Relaxed structures: MnZnO2

One point defect at a time was put into MnZnO2: O vacancy (site 3 of 4); Zn vacancy (site 1 of 2); Zn vacancy (site 2 of 2). The perfect cell has 32 atoms. Its lattice was held, and the atoms relaxed.

MnZnO2 (P1), spin-polarized, relaxed in PBE:
32
Lattice="3.3513 -1.5865 5.183 6.0584 4.9161 0.0558 -2.6248 6.5073 5.1776" pbc="T T T"
O 0.134 1.598 1.152
Mn 5.118 4.864 1.793
Mn 1.923 1.691 2.154
Mn 1.943 4.943 2.167
O 2.049 0.056 3.375
O 2.069 3.309 3.388
O 2.09 6.561 3.4
O 4.839 1.665 3.823
O 4.859 4.917 3.835
O 4.88 8.17 3.848
Zn 3.8 0.042 4.361
Zn 3.821 3.294 4.373
Zn 3.841 6.547 4.386
Zn 3.862 9.799 4.398
Zn 0.587 3.284 4.725
Zn 0.608 6.537 4.738
Zn 6.604 1.695 4.756
Zn 6.625 4.948 4.769
O 6.737 3.317 5.915
O 0.719 4.906 5.884
O 6.757 6.57 5.927
O 0.74 8.158 5.897
O 3.506 3.264 6.348
O 3.526 6.516 6.36
O 3.547 9.769 6.373
Mn 2.432 1.614 6.933
Mn 2.452 4.867 6.946
Mn 2.473 8.119 6.958
Mn 5.315 6.609 7.362
Mn 5.336 9.862 7.375
O 5.462 8.227 8.596
O 2.193 4.919 8.987

A neutral O vacancy (site 3 of 4) in MnZnO2 (P1), 32-atom cell, spin-polarized, relaxed in PBE:
31
Lattice="3.3513 -1.5865 5.183 6.0584 4.9161 0.0558 -2.6248 6.5073 5.1776" pbc="T T T"
O 0.117 1.567 1.199
Mn 5.086 4.889 1.869
Mn 1.929 1.721 2.2
Mn 2.065 4.934 2.183
O 2 0.074 3.412
O 2.102 3.329 3.437
O 2.106 6.542 3.435
O 4.813 1.706 3.829
O 4.867 8.124 3.841
Zn 3.955 3.494 4.32
Zn 3.957 6.349 4.308
Zn 3.771 0.062 4.383
Zn 3.85 9.775 4.381
Zn 0.578 3.278 4.739
Zn 6.411 4.955 4.663
Zn 6.595 1.692 4.75
Zn 0.598 6.524 4.754
O 6.788 3.347 5.895
O 0.684 4.896 5.927
O 6.756 6.534 5.911
O 0.723 8.161 5.912
O 3.602 3.272 6.339
O 3.539 6.506 6.311
O 3.483 9.82 6.38
Mn 2.45 1.64 6.897
Mn 2.476 4.843 6.923
Mn 2.482 8.1 6.944
Mn 5.318 6.56 7.36
Mn 5.268 9.89 7.406
O 5.444 8.211 8.574
O 2.174 4.926 8.985

A neutral Zn vacancy (site 1 of 2) in MnZnO2 (P1), 32-atom cell, spin-polarized, relaxed in PBE:
31
Lattice="3.3513 -1.5865 5.183 6.0584 4.9161 0.0558 -2.6248 6.5073 5.1776" pbc="T T T"
O 0.062 1.566 1.229
Mn 5.086 4.814 1.811
Mn 1.934 1.727 2.116
Mn 2.014 4.815 2.077
O 1.886 6.491 3.115
O 2.087 0.113 3.354
O 2.08 3.293 3.406
O 5.132 4.698 3.65
O 4.994 8.327 3.801
O 4.8 1.667 3.89
Zn 3.795 0.037 4.413
Zn 3.845 3.371 4.361
Zn 3.828 9.739 4.363
Zn 0.617 6.484 4.643
Zn 6.61 1.678 4.669
Zn 0.556 3.27 4.768
Zn 6.673 5.035 4.777
O 6.886 3.306 5.838
O 0.73 8.128 5.821
O 0.747 4.933 5.911
O 6.752 6.564 6.056
O 3.526 3.339 6.316
O 3.427 9.785 6.379
O 3.525 6.58 6.905
Mn 2.492 1.675 7.003
Mn 2.448 4.926 6.984
Mn 2.341 8.144 7.029
Mn 5.3 9.945 7.347
Mn 5.271 6.516 7.41
O 5.439 8.213 8.447
O 2.12 4.909 9.026

A neutral Zn vacancy (site 2 of 2) in MnZnO2 (P1), 32-atom cell, spin-polarized, relaxed in PBE:
31
Lattice="3.3513 -1.5865 5.183 6.0584 4.9161 0.0558 -2.6248 6.5073 5.1776" pbc="T T T"
O 0.16 1.59 1.182
Mn 5.098 4.917 1.796
Mn 1.919 1.566 2.15
Mn 1.899 4.936 2.222
O 2.33 0.086 3.172
O 1.982 3.191 3.355
O 2.027 6.598 3.375
O 4.619 4.949 3.579
O 4.897 1.701 3.836
O 4.879 8.16 3.823
Zn 3.793 3.303 4.29
Zn 3.811 6.558 4.346
Zn 3.866 0.056 4.358
Zn 3.872 9.8 4.367
Zn 6.621 1.729 4.817
Zn 0.565 3.206 4.759
Zn 0.61 6.509 4.757
O 0.737 4.889 5.875
O 0.7 8.122 5.954
O 6.841 3.08 6.223
O 6.784 6.78 6.204
O 3.548 3.244 6.279
O 3.486 6.516 6.32
O 3.527 9.863 6.356
Mn 2.429 1.641 6.905
Mn 2.465 4.824 6.926
Mn 2.509 8.147 6.951
Mn 5.238 6.668 7.369
Mn 5.354 9.88 7.373
O 5.436 8.269 8.637
O 2.218 4.91 8.974
